ZrWAlC (P-6m2)

This crystal was built from HfWAlC (P-6m2; itself made from Nb2AlC by substitution) by replacing Hf by Zr.

How was it computed?
We optimised the atoms and lattice with plane-wave PBEsol, keeping the symmetry. For comparison we relaxed it with the machine-learned potential PET-OMAD-S.

Computing times, on virtual CPUs of a shared Intel Xeon (Granite Rapids) server
Method | k-points | One run
PBEsol | 15×15×3 | 67 s on 1 CPU
r2SCAN | 15×15×3 | 59 s on 1 CPU
PET-OMAD-S | n/a | under 1 s on 1 CPU
One run is the wall time to compute the 8-atom cell from scratch, at fixed geometry with those k-points, plus any analysis of its bands, orbitals and charges, which differs between methods.

The formation energy's elemental references include diamond-cubic C. The resistivity is only the part that phonons cause in a perfect, ordered crystal, by the Boltzmann equation with harmonic phonons and no thermal expansion. In tests, half of 39 compounds measured 1.2 to 2 times PBEsol's, in part from their defects. A third measured more, carbides often several times as much, and a few somewhat less. Spin-orbit coupling is left out, and can matter with W: in tests with Ta, W, Re, Ir and Pt, leaving it out put the resistivity 4 to 36% low. With a mean free path under about 3 nm a real metal's resistivity begins to saturate. That is left out, and may be why PBEsol puts titanium's and vanadium's about 25% high. The mean over directions is the inverse of the mean conductivity, and is near a polycrystal's value.

Where are the atoms?
The crystal is hexagonal (P-6m2). Its primitive cell in extended XYZ format, in Å:
8
Lattice="3.1287 0 0 -1.5644 2.7096 0 0 0 13.913" pbc="T T T"
C 0 0 10.191
C 0 0 3.722
Al 0 1.806 6.957
Al 1.564 0.903 0
Zr 0 1.806 11.519
Zr 0 1.806 2.394
W 1.564 0.903 4.844
W 1.564 0.903 9.069

What is known of its stability?
At 0 K, PBEsol finds no imaginary vibration in a supercell of 144 atoms.

What does the calculation predict?
Formation energy (eV/atom): PBEsol gives −0.399, PET-OMAD-S gives −0.407
Volume per atom (Å³): PBEsol gives 14.74, PET-OMAD-S gives 14.66
Resistivity from phonons at 300 K (mean over directions), in μΩ cm: PBEsol gives 66.7
Bulk modulus (GPa): PBEsol gives 174, PET-OMAD-S gives 161

It has no band gap in PBEsol, and the states at the Fermi level are mainly W d and Zr d.